Relaxed structures: MgSiO3

In MgSiO3, every Si atom was replaced by Ge or Sn. Each began in the structure of MgSiO3, and the atoms and the lattice relaxed within its symmetry.

MgSiO3 (Cmcm), relaxed in mBEEF (VASP):
{"group": "Cmcm", "cell": {"a": 2.679, "b": 9.08, "c": 6.647}, "sites": [["Mg", "4c", 0, 0.2602, 0.75], ["O", "4c", 0, 0.0731, 0.25], ["O", "8f", 0, 0.3742, 0.0557], ["Si", "4a", 0, 0, 0]]}

MgSiO3 (Cmcm), relaxed in WC (SIESTA):
{"group": "Cmcm", "cell": {"a": 2.709, "b": 9.151, "c": 6.676}, "sites": [["Mg", "4c", 0, 0.2611, 0.75], ["O", "4c", 0, 0.0716, 0.25], ["O", "8f", 0, 0.3725, 0.0548], ["Si", "4a", 0, 0, 0]]}

MgGeO3 (Cmcm), relaxed in mBEEF (VASP):
{"group": "Cmcm", "cell": {"a": 2.801, "b": 9.364, "c": 6.908}, "sites": [["Ge", "4a", 0, 0, 0], ["Mg", "4c", 0, 0.2603, 0.75], ["O", "4c", 0, 0.0838, 0.25], ["O", "8f", 0, 0.3696, 0.0601]]}

MgGeO3 (Cmcm), relaxed in WC (SIESTA):
{"group": "Cmcm", "cell": {"a": 2.853, "b": 9.443, "c": 6.974}, "sites": [["Ge", "4a", 0, 0, 0], ["Mg", "4c", 0, 0.2619, 0.75], ["O", "4c", 0, 0.0836, 0.25], ["O", "8f", 0, 0.3667, 0.0583]]}

MgSnO3 (Cmcm), unstable to distortion according to a learned potential, relaxed in mBEEF (VASP):
{"group": "Cmcm", "cell": {"a": 2.995, "b": 9.796, "c": 7.404}, "sites": [["Mg", "4c", 0, 0.2596, 0.75], ["O", "4c", 0, 0.0984, 0.25], ["O", "8f", 0, 0.3639, 0.0692], ["Sn", "4a", 0, 0, 0]]}

MgSnO3 (Cmcm), unstable to distortion according to a learned potential, relaxed in WC (SIESTA):
{"group": "Cmcm", "cell": {"a": 3.045, "b": 9.901, "c": 7.399}, "sites": [["Mg", "4c", 0, 0.2614, 0.75], ["O", "4c", 0, 0.0987, 0.25], ["O", "8f", 0, 0.361, 0.0657], ["Sn", "4a", 0, 0, 0]]}

MgGeO3 (Cmcm), held on the lattice of MgSiO3, relaxed in HSE06 (our DFT code):
{"group": "Cmcm", "cell": {"a": 2.679, "b": 9.085, "c": 6.646}, "sites": [["Ge", "4a", 0, 0, 0], ["Mg", "4c", 0, 0.2554, 0.75], ["O", "4c", 0, 0.0839, 0.25], ["O", "8f", 0, 0.3659, 0.0625]]}

MgGeO3 (Cmcm), held on the lattice of MgSiO3, relaxed in PBEsol (VASP):
{"group": "Cmcm", "cell": {"a": 2.693, "b": 9.107, "c": 6.666}, "sites": [["Ge", "4a", 0, 0, 0], ["Mg", "4c", 0, 0.2552, 0.75], ["O", "4c", 0, 0.0844, 0.25], ["O", "8f", 0, 0.3643, 0.0622]]}

MgGeO3 (Cmcm), held on the lattice of MgSiO3, relaxed in r2SCAN (our DFT code):
{"group": "Cmcm", "cell": {"a": 2.685, "b": 9.093, "c": 6.656}, "sites": [["Ge", "4a", 0, 0, 0], ["Mg", "4c", 0, 0.2552, 0.75], ["O", "4c", 0, 0.084, 0.25], ["O", "8f", 0, 0.3654, 0.0625]]}

MgGeO3 (Cmcm), held on the lattice of MgSiO3, relaxed in mBEEF (VASP):
{"group": "Cmcm", "cell": {"a": 2.679, "b": 9.08, "c": 6.647}, "sites": [["Ge", "4a", 0, 0, 0], ["Mg", "4c", 0, 0.2555, 0.75], ["O", "4c", 0, 0.0834, 0.25], ["O", "8f", 0, 0.3661, 0.0621]]}

MgGeO3 (Cmcm), held on the lattice of MgSiO3, relaxed in WC (SIESTA):
{"group": "Cmcm", "cell": {"a": 2.709, "b": 9.152, "c": 6.677}, "sites": [["Ge", "4a", 0, 0, 0], ["Mg", "4c", 0, 0.2563, 0.75], ["O", "4c", 0, 0.0849, 0.25], ["O", "8f", 0, 0.3629, 0.0614]]}
